Relaxed structures: Ru

Films of Ru with (10-10) faces were cut to different thicknesses. Each has the bulk's composition, and bare surfaces. The in-plane lattice was held at the bulk's, and all atoms relaxed.

The (10-10) surface of Ru (P63/mmc), 4.7 Å film, relaxed in PBEsol (Quantum ESPRESSO):
4
Lattice="2.6888 0 0 0 4.2488 0 0 0 16.1057" pbc="T T F"
Ru 1.344 3.187 6.648
Ru 0 1.062 7.279
Ru 0 3.187 8.827
Ru 1.344 1.062 9.458

The (10-10) surface of Ru (P63/mmc), 9.3 Å film, relaxed in PBEsol (Quantum ESPRESSO):
8
Lattice="2.6888 0 0 0 4.2488 0 0 0 20.7644" pbc="T T F"
Ru 1.344 3.187 6.62
Ru 0 1.062 7.276
Ru 0 3.187 8.812
Ru 1.344 1.062 9.572
Ru 1.344 3.187 11.192
Ru 0 1.062 11.952
Ru 0 3.187 13.489
Ru 1.344 1.062 14.144

The (10-10) surface of Ru (P63/mmc), 14.0 Å film, relaxed in PBEsol (Quantum ESPRESSO):
12
Lattice="2.6888 0 0 0 4.2488 0 0 0 25.423" pbc="T T F"
Ru 1.344 3.187 6.605
Ru 0 1.062 7.285
Ru 0 3.187 8.815
Ru 1.344 1.062 9.597
Ru 1.344 3.187 11.164
Ru 0 1.062 11.94
Ru 0 3.187 13.483
Ru 1.344 1.062 14.259
Ru 1.344 3.187 15.826
Ru 0 1.062 16.608
Ru 0 3.187 18.138
Ru 1.344 1.062 18.818

The (10-10) surface of Ru (P63/mmc), 18.6 Å film, relaxed in PBEsol (Quantum ESPRESSO):
16
Lattice="2.6888 0 0 0 4.2488 0 0 0 30.0816" pbc="T T F"
Ru 1.344 3.187 6.604
Ru 0 1.062 7.286
Ru 0 3.187 8.815
Ru 1.344 1.062 9.598
Ru 1.344 3.187 11.165
Ru 0 1.062 11.939
Ru 0 3.187 13.488
Ru 1.344 1.062 14.27
Ru 1.344 3.187 15.811
Ru 0 1.062 16.594
Ru 0 3.187 18.142
Ru 1.344 1.062 18.916
Ru 1.344 3.187 20.484
Ru 0 1.062 21.267
Ru 0 3.187 22.795
Ru 1.344 1.062 23.477
